Relaxed structures: NiO2

The amount of Zn in NiO2 was varied, by putting it in place of one Ni atom in cells of 54, 27 and 18 atoms. In each cell the atoms and the lattice relaxed.

NiO2 (P-3m1), relaxed in optB88-vdW (VASP):
{"group": "P-3m1", "cell": {"a": 2.822, "c": 4.297}, "sites": [["Ni", "1a", 0, 0, 0], ["O", "2d", "1/3", "2/3", 0.2201]]}

Zn substituting for Ni in NiO2 (P-3m1), 5.56% Zn, spin-polarized, relaxed in r2SCAN+D3(BJ) (our DFT code):
{"group": "R-3m", "cell": {"a": 8.355, "c": 26.261}, "sites": [["Ni", "3b", 0, 0, 0.5], ["Ni", "6c", 0, 0, 0.1667], ["Ni", "6c", 0, 0, 0.3335], ["Ni", "18f", 0, 0.3355, 0], ["Ni", "18g", 0, 0.3333, 0.5], ["O", "18h", 0.0976, 0.5488, 0.6303], ["O", "18h", 0.1104, 0.2208, 0.2976], ["O", "18h", 0.1107, 0.2213, 0.6307], ["O", "18h", 0.1111, 0.2222, 0.7978], ["O", "18h", 0.1111, 0.2222, 0.1311], ["O", "18h", 0.1111, 0.5556, 0.1311], ["Zn", "3a", 0, 0, 0]]}

Zn substituting for Ni in NiO2 (P-3m1), 5.56% Zn, spin-polarized, relaxed in rVV10 (our DFT code):
{"group": "R-3m", "cell": {"a": 8.567, "c": 25.573}, "sites": [["Ni", "3b", 0, 0, 0.5], ["Ni", "6c", 0, 0, 0.1667], ["Ni", "6c", 0, 0, 0.3336], ["Ni", "18f", 0, 0.3356, 0], ["Ni", "18g", 0, 0.3333, 0.5], ["O", "18h", 0.0961, 0.5481, 0.6289], ["O", "18h", 0.1102, 0.2205, 0.2964], ["O", "18h", 0.1107, 0.2213, 0.6292], ["O", "18h", 0.111, 0.5555, 0.4632], ["O", "18h", 0.1111, 0.2222, 0.4631], ["O", "18h", 0.1111, 0.2222, 0.1298], ["Zn", "3a", 0, 0, 0]]}

Zn substituting for Ni in NiO2 (P-3m1), 5.56% Zn, spin-polarized, relaxed in r2SCAN+rVV10 (our DFT code):
{"group": "R-3m", "cell": {"a": 8.351, "c": 25.913}, "sites": [["Ni", "3b", 0, 0, 0.5], ["Ni", "6c", 0, 0, 0.1666], ["Ni", "6c", 0, 0, 0.3335], ["Ni", "18f", 0, 0.3355, 0], ["Ni", "18g", 0, 0.3333, 0.5], ["O", "18h", 0.0976, 0.5488, 0.6297], ["O", "18h", 0.1104, 0.2208, 0.2971], ["O", "18h", 0.1107, 0.2213, 0.6302], ["O", "18h", 0.1111, 0.2222, 0.7973], ["O", "18h", 0.1111, 0.5556, 0.1306], ["O", "18h", 0.1111, 0.5556, 0.7972], ["Zn", "3a", 0, 0, 0]]}

Zn substituting for Ni in NiO2 (P-3m1), 5.56% Zn, spin-polarized, relaxed in SCAN+rVV10 (VASP):
{"group": "R-3m", "cell": {"a": 8.36, "c": 25.794}, "sites": [["Ni", "3b", 0, 0, 0.5], ["Ni", "6c", 0, 0, 0.1668], ["Ni", "6c", 0, 0, 0.3334], ["Ni", "18f", 0, 0.3357, 0], ["Ni", "18g", 0, 0.3334, 0.5], ["O", "18h", 0.0976, 0.5488, 0.6294], ["O", "18h", 0.1105, 0.2209, 0.2968], ["O", "18h", 0.1106, 0.2212, 0.63], ["O", "18h", 0.111, 0.5555, 0.4637], ["O", "18h", 0.111, 0.2221, 0.1304], ["O", "18h", 0.1111, 0.2222, 0.4637], ["Zn", "3a", 0, 0, 0]]}

Zn substituting for Ni in NiO2 (P-3m1), 5.56% Zn, spin-polarized, relaxed in HSE06+D3(BJ) (our DFT code):
{"group": "R-3m", "cell": {"a": 8.288, "c": 26.555}, "sites": [["Ni", "3b", 0, 0, 0.5], ["Ni", "6c", 0, 0, 0.1666], ["Ni", "6c", 0, 0, 0.3334], ["Ni", "18f", 0, 0.3358, 0], ["Ni", "18g", 0, 0.3333, 0.5], ["O", "18h", 0.0974, 0.5487, 0.6308], ["O", "18h", 0.1105, 0.2209, 0.2983], ["O", "18h", 0.1106, 0.2212, 0.6315], ["O", "18h", 0.1111, 0.2222, 0.7986], ["O", "18h", 0.1111, 0.5555, 0.1319], ["O", "18h", 0.1111, 0.2222, 0.1318], ["Zn", "3a", 0, 0, 0]]}

Zn substituting for Ni in NiO2 (P-3m1), 11.1% Zn, spin-polarized, relaxed in r2SCAN+D3(BJ) (our DFT code):
{"group": "R-3m", "cell": {"a": 8.391, "c": 13.077}, "sites": [["Ni", "6c", 0, 0, 0.333], ["Ni", "18f", 0, 0.3356, 0], ["O", "18h", 0.0974, 0.5487, 0.7393], ["O", "18h", 0.1104, 0.2207, 0.4046], ["O", "18h", 0.1106, 0.2212, 0.7386], ["Zn", "3a", 0, 0, 0]]}

Zn substituting for Ni in NiO2 (P-3m1), 11.1% Zn, spin-polarized, relaxed in rVV10 (our DFT code):
{"group": "R-3m", "cell": {"a": 8.607, "c": 12.709}, "sites": [["Ni", "6c", 0, 0, 0.3328], ["Ni", "18f", 0, 0.3356, 0], ["O", "18h", 0.0958, 0.5479, 0.7422], ["O", "18h", 0.1102, 0.2205, 0.4071], ["O", "18h", 0.1106, 0.2212, 0.7417], ["Zn", "3a", 0, 0, 0]]}

Zn substituting for Ni in NiO2 (P-3m1), 11.1% Zn, spin-polarized, relaxed in r2SCAN+rVV10 (our DFT code):
{"group": "R-3m", "cell": {"a": 8.388, "c": 12.9}, "sites": [["Ni", "6c", 0, 0, 0.333], ["Ni", "18f", 0, 0.3356, 0], ["O", "18h", 0.0974, 0.5487, 0.7404], ["O", "18h", 0.1104, 0.2207, 0.4056], ["O", "18h", 0.1106, 0.2212, 0.7396], ["Zn", "3a", 0, 0, 0]]}

Zn substituting for Ni in NiO2 (P-3m1), 11.1% Zn, spin-polarized, relaxed in SCAN+rVV10 (VASP):
{"group": "R-3m", "cell": {"a": 8.398, "c": 12.851}, "sites": [["Ni", "6c", 0, 0, 0.3321], ["Ni", "18f", 0, 0.3358, 0], ["O", "18h", 0.0972, 0.5486, 0.7408], ["O", "18h", 0.1101, 0.2202, 0.4058], ["O", "18h", 0.1108, 0.2216, 0.7406], ["Zn", "3a", 0, 0, 0]]}

Zn substituting for Ni in NiO2 (P-3m1), 11.1% Zn, spin-polarized, relaxed in HSE06+D3(BJ) (our DFT code):
{"group": "R-3m", "cell": {"a": 8.326, "c": 13.236}, "sites": [["Ni", "6c", 0, 0, 0.3331], ["Ni", "18f", 0, 0.3359, 0], ["O", "18h", 0.0971, 0.5486, 0.7382], ["O", "18h", 0.1104, 0.2208, 0.4031], ["O", "18h", 0.1106, 0.2212, 0.7369], ["Zn", "3a", 0, 0, 0]]}

Zn substituting for Ni in NiO2 (P-3m1), 16.7% Zn, spin-polarized, relaxed in r2SCAN+D3(BJ) (our DFT code) (doubtful):
{"group": "P-31m", "cell": {"a": 4.862, "c": 8.693}, "sites": [["Ni", "1b", 0, 0, 0.5], ["Ni", "2c", "1/3", "2/3", 0], ["Ni", "2d", "1/3", "2/3", 0.5], ["O", "6k", 0, 0.3333, 0.6063], ["O", "6k", 0, 0.3502, 0.1106], ["Zn", "1a", 0, 0, 0]]}

Zn substituting for Ni in NiO2 (P-3m1), 16.7% Zn, spin-polarized, relaxed in rVV10 (our DFT code):
{"group": "P-31m", "cell": {"a": 4.988, "c": 8.453}, "sites": [["Ni", "1b", 0, 0, 0.5], ["Ni", "2c", "1/3", "2/3", 0], ["Ni", "2d", "1/3", "2/3", 0.5], ["O", "6k", 0, 0.3334, 0.6103], ["O", "6k", 0, 0.3519, 0.1152], ["Zn", "1a", 0, 0, 0]]}

Zn substituting for Ni in NiO2 (P-3m1), 16.7% Zn, spin-polarized, relaxed in optB88-vdW (VASP):
{"group": "P-31m", "cell": {"a": 4.953, "c": 8.473}, "sites": [["Ni", "1b", 0, 0, 0.5], ["Ni", "2c", "1/3", "2/3", 0], ["Ni", "2d", "1/3", "2/3", 0.5], ["O", "6k", 0, 0.3333, 0.6096], ["O", "6k", 0, 0.352, 0.1146], ["Zn", "1a", 0, 0, 0]]}

Zn substituting for Ni in NiO2 (P-3m1), 16.7% Zn, spin-polarized, relaxed in r2SCAN+rVV10 (our DFT code):
{"group": "P-31m", "cell": {"a": 4.86, "c": 8.58}, "sites": [["Ni", "1b", 0, 0, 0.5], ["Ni", "2c", "1/3", "2/3", 0], ["Ni", "2d", "1/3", "2/3", 0.5], ["O", "6k", 0, 0.3333, 0.6078], ["O", "6k", 0, 0.3502, 0.1122], ["Zn", "1a", 0, 0, 0]]}

Zn substituting for Ni in NiO2 (P-3m1), 16.7% Zn, spin-polarized, relaxed in SCAN+rVV10 (VASP):
{"group": "P-31m", "cell": {"a": 4.864, "c": 8.572}, "sites": [["Ni", "1b", 0, 0, 0.5], ["Ni", "2c", "1/3", "2/3", 0], ["Ni", "2d", "1/3", "2/3", 0.5], ["O", "6k", 0, 0.3333, 0.6083], ["O", "6k", 0, 0.3503, 0.1128], ["Zn", "1a", 0, 0, 0]]}

Zn substituting for Ni in NiO2 (P-3m1), 16.7% Zn, spin-polarized, relaxed in HSE06+D3(BJ) (our DFT code):
{"group": "P-31m", "cell": {"a": 4.827, "c": 8.821}, "sites": [["Ni", "1b", 0, 0, 0.5], ["Ni", "2c", "1/3", "2/3", 0], ["Ni", "2d", "1/3", "2/3", 0.5], ["O", "6k", 0, 0.3333, 0.6036], ["O", "6k", 0, 0.3507, 0.1086], ["Zn", "1a", 0, 0, 0]]}
